Relaxed structures: Rb4PbBr6

The amount of Se in Rb4PbBr6 was varied, by putting it in place of one Br atom in cells of 44 and 22 atoms. In each cell the atoms and the lattice relaxed.

Rb4PbBr6 (R-3c), relaxed in HSE06:
{"group": "R-3c", "cell": {"a": 13.53, "c": 16.677}, "sites": [["Br", "36f", 0.0323, 0.196, 0.3945], ["Pb", "6b", 0, 0, 0], ["Rb", "6a", 0, 0, 0.25], ["Rb", "18e", 0, 0.3782, 0.25]]}

Rb4PbBr6 (R-3c), relaxed in PBEsol:
{"group": "R-3c", "cell": {"a": 13.203, "c": 16.382}, "sites": [["Br", "36f", 0.0333, 0.1991, 0.3937], ["Pb", "6b", 0, 0, 0], ["Rb", "6a", 0, 0, 0.25], ["Rb", "18e", 0, 0.3813, 0.25]]}

Rb4PbBr6 (R-3c), relaxed in r2SCAN+rVV10:
{"group": "R-3c", "cell": {"a": 13.189, "c": 16.374}, "sites": [["Br", "36f", 0.0338, 0.2004, 0.3931], ["Pb", "6b", 0, 0, 0], ["Rb", "6a", 0, 0, 0.25], ["Rb", "18e", 0, 0.3823, 0.25]]}

Se substituting for Br in Rb4PbBr6 (R-3c), 4.17% Se, spin-polarized, relaxed in HSE06:
44
Lattice="-6.7678 11.7012 0.0018 6.7487 11.6903 0.0223 -0.0106 -7.8086 -11.139" pbc="T T T"
Pb 6.734 3.883 -11.112
Br -1.566 -1.893 -10.134
Br 2.43 -0.432 -10.089
Br -0.832 2.32 -10.123
Rb -4.225 0.529 -9.757
Rb 1.626 -3.929 -9.729
Rb 2.576 3.346 -9.686
Rb -0.054 7.774 -9.728
Br -4.332 4.256 -9.389
Br 5.203 5.812 -9.348
Br -0.922 13.298 -9.335
Pb -0.012 -0.011 -8.348
Br 1.502 5.855 -7.345
Br -2.473 7.422 -7.301
Br 0.863 10.081 -7.34
Rb 4.122 8.32 -7.019
Rb -1.657 3.898 -6.949
Rb -2.569 11.16 -6.932
Rb 0.008 15.601 -6.926
Br 0.781 -2.339 -6.582
Br -2.455 0.401 -6.616
Br 1.551 1.871 -6.561
Pb -0.018 7.788 -5.558
Br -1.507 13.654 -4.503
Br 2.426 15.177 -4.473
Se -0.861 17.81 -4.393
Rb -0.054 -0.02 -4.166
Rb 2.604 4.429 -4.181
Rb -4.229 7.264 -4.151
Rb 1.617 11.707 -4.186
Br -0.87 5.497 -3.795
Br 2.442 8.192 -3.845
Br -1.547 9.696 -3.789
Pb -0.053 15.726 -2.844
Br 0.879 2.283 -1.765
Br -5.24 9.782 -1.753
Br 4.275 11.327 -1.703
Rb 0.038 7.802 -1.391
Rb -2.575 12.232 -1.404
Rb 4.195 15.07 -1.375
Rb -1.665 19.481 -1.358
Br 0.827 13.442 -1.142
Br -2.425 15.903 -0.995
Br 1.541 17.444 -0.971

Se substituting for Br in Rb4PbBr6 (R-3c), 4.17% Se, spin-polarized, relaxed in PBEsol:
44
Lattice="-6.5984 11.4115 0.0114 6.5857 11.4043 0.0237 -0.0059 -7.6219 -10.9431" pbc="T T T"
Pb -0.019 15.193 -10.904
Br -1.552 -1.885 -9.952
Br 2.403 -0.432 -9.929
Br -0.83 2.285 -9.949
Rb 1.547 -3.835 -9.559
Rb -4.092 0.543 -9.566
Rb -0.029 7.575 -9.553
Rb 2.524 3.233 -9.533
Br -4.187 4.161 -9.197
Br 5.046 5.684 -9.182
Br -0.897 12.931 -9.149
Pb -0.007 -0.018 -8.195
Br 1.497 5.682 -7.214
Br -2.433 7.224 -7.191
Br 0.861 9.86 -7.212
Rb -1.572 3.795 -6.82
Rb 4.035 8.113 -6.848
Rb -2.521 10.843 -6.809
Rb 0.002 15.226 -6.797
Br 0.792 -2.318 -6.451
Br -2.417 0.391 -6.47
Br 1.544 1.849 -6.437
Pb -0.014 7.594 -5.456
Br -1.494 13.307 -4.416
Br 2.392 14.787 -4.396
Se -0.842 17.427 -4.334
Rb -0.032 -0.026 -4.088
Rb 2.554 4.361 -4.106
Rb -4.097 7.052 -4.081
Rb 1.546 11.408 -4.1
Br -0.867 5.322 -3.713
Br 2.41 7.995 -3.745
Br -1.534 9.486 -3.71
Pb -0.059 15.369 -2.809
Br 0.877 2.263 -1.743
Br -5.068 9.511 -1.716
Br 4.147 11.038 -1.692
Rb 0.02 7.603 -1.361
Rb -2.522 11.959 -1.362
Rb 4.076 14.658 -1.344
Rb -1.58 19.011 -1.329
Br 0.823 13.068 -1.098
Br -2.384 15.532 -0.964
Br 1.534 17.037 -0.948

Se substituting for Br in Rb4PbBr6 (R-3c), 4.17% Se, spin-polarized, relaxed in r2SCAN:
44
Lattice="-6.6932 11.5731 0.0148 6.6837 11.5677 0.0265 -0.0065 -7.7332 -11.066" pbc="T T T"
Pb 6.676 3.833 -11.037
Br -1.557 -1.912 -10.064
Br -0.843 2.304 -10.06
Br 2.432 -0.429 -10.03
Rb 1.588 -3.891 -9.666
Rb -4.155 0.529 -9.681
Rb -0.036 7.683 -9.654
Rb 2.551 3.296 -9.637
Br -4.255 4.21 -9.306
Br 5.137 5.755 -9.28
Br -0.905 13.12 -9.252
Pb -0.008 -0.019 -8.286
Br 1.511 5.769 -7.291
Br -2.459 7.33 -7.258
Br 0.873 9.99 -7.287
Rb -1.611 3.847 -6.894
Rb 4.1 8.223 -6.934
Rb -2.552 11.013 -6.873
Rb 0.016 15.423 -6.874
Br -2.447 0.382 -6.55
Br 0.81 -2.336 -6.523
Br 1.548 1.873 -6.509
Pb -0.01 7.702 -5.513
Br -1.509 13.498 -4.47
Br 2.428 15.008 -4.444
Se -0.848 17.652 -4.377
Rb -0.042 -0.025 -4.134
Rb 2.573 4.398 -4.147
Rb -4.149 7.163 -4.118
Rb 1.585 11.574 -4.142
Br -0.876 5.411 -3.752
Br 2.442 8.102 -3.789
Br -1.54 9.613 -3.745
Pb -0.055 15.579 -2.829
Br 0.885 2.284 -1.762
Br -5.157 9.652 -1.738
Br 4.216 11.201 -1.704
Rb 0.033 7.712 -1.372
Rb -2.551 12.118 -1.38
Rb 4.144 14.883 -1.354
Rb -1.617 19.28 -1.327
Br 0.836 13.267 -1.104
Br -2.415 15.75 -0.971
Br 1.545 17.281 -0.951

Se substituting for Br in Rb4PbBr6 (R-3c), 8.33% Se, spin-polarized, relaxed in HSE06:
22
Lattice="6.7554 3.8916 5.5981 -6.7354 3.9141 5.5577 0.0295 -7.7761 5.5568" pbc="T T T"
Rb 0.064 0.032 4.185
Pb 6.751 3.89 5.601
Br -1.474 -1.896 6.601
Br 2.465 -0.428 6.65
Se -0.799 2.25 6.73
Rb 1.647 -3.882 6.945
Rb -4.121 0.57 6.933
Rb 2.586 3.353 7.034
Br -1.499 -5.856 7.325
Br -4.272 4.304 7.27
Br 5.893 1.612 7.38
Pb -0.016 0.149 8.279
Br -5.832 -1.584 9.327
Br 4.304 -4.246 9.433
Br 1.534 5.869 9.385
Rb -2.581 -3.322 9.646
Rb 4.232 -0.524 9.76
Rb -1.621 3.904 9.782
Br 0.812 -2.163 9.984
Br -2.379 0.343 10.116
Br 1.597 1.838 10.167
Rb -0.014 -0.011 12.547

Se substituting for Br in Rb4PbBr6 (R-3c), 8.33% Se, spin-polarized, relaxed in PBEsol:
22
Lattice="6.5945 3.8087 5.5017 -6.576 3.814 5.4751 0.0138 -7.5523 5.4385" pbc="T T T"
Rb 0.057 0.066 4.109
Pb -6.574 3.81 5.475
Br -1.477 -1.835 6.47
Br 2.427 -0.401 6.522
Se -0.799 2.28 6.588
Rb 1.559 -3.762 6.811
Rb -4.021 0.595 6.818
Rb 2.542 3.27 6.906
Br -1.504 -5.651 7.175
Br -4.133 4.202 7.17
Br 5.738 1.559 7.272
Pb -0.031 0.186 8.116
Br -5.691 -1.496 9.144
Br 4.161 -4.112 9.232
Br 1.529 5.705 9.233
Rb -2.523 -3.22 9.499
Rb 4.098 -0.518 9.582
Rb -1.544 3.83 9.623
Br 0.769 -2.167 9.839
Br -2.365 0.383 9.933
Br 1.57 1.835 9.999
Rb -0.027 -0.003 12.318

Se substituting for Br in Rb4PbBr6 (R-3c), 8.33% Se, spin-polarized, relaxed in r2SCAN:
22
Lattice="6.6825 3.8676 5.556 -6.6677 3.868 5.5373 0.0078 -7.6822 5.5089" pbc="T T T"
Rb 0.06 0.04 4.151
Pb -6.666 3.864 5.538
Br -1.49 -1.879 6.547
Br 2.45 -0.403 6.594
Se -0.824 2.27 6.665
Rb 1.594 -3.827 6.891
Rb -4.098 0.571 6.899
Rb 2.562 3.331 6.973
Br -4.202 4.261 7.25
Br -1.52 -5.764 7.268
Br 5.813 1.592 7.339
Pb -0.042 0.178 8.213
Br 4.22 -4.186 9.339
Br -5.779 -1.545 9.262
Br 1.538 5.797 9.33
Rb -2.552 -3.291 9.608
Rb 4.155 -0.514 9.692
Rb -1.592 3.877 9.738
Br 0.806 -2.16 9.938
Br -2.395 0.357 10.052
Br 1.565 1.864 10.108
Rb -0.031 -0.005 12.464

Se substituting for Br in Rb4PbBr6 (R-3c), 8.33% Se, spin-polarized, relaxed in r2SCAN+rVV10:
22
Lattice="6.5833 3.813 5.4926 -6.5722 3.81 5.4807 0.003 -7.5519 5.4364" pbc="T T T"
Rb 0.075 0.044 4.102
Pb -6.57 3.805 5.481
Br -1.491 -1.852 6.452
Br 2.439 -0.398 6.514
Se -0.812 2.279 6.565
Rb 1.544 -3.761 6.803
Rb -4.031 0.584 6.815
Rb 2.541 3.273 6.899
Br -1.52 -5.65 7.192
Br -4.114 4.211 7.179
Br 5.724 1.55 7.273
Pb -0.045 0.19 8.113
Br -5.7 -1.487 9.138
Br 4.122 -4.12 9.217
Br 1.532 5.699 9.215
Rb -2.53 -3.219 9.496
Rb 4.076 -0.513 9.59
Rb -1.552 3.826 9.638
Br 0.788 -2.144 9.836
Br -2.395 0.377 9.936
Br 1.548 1.861 10.008
Rb -0.053 0.002 12.319
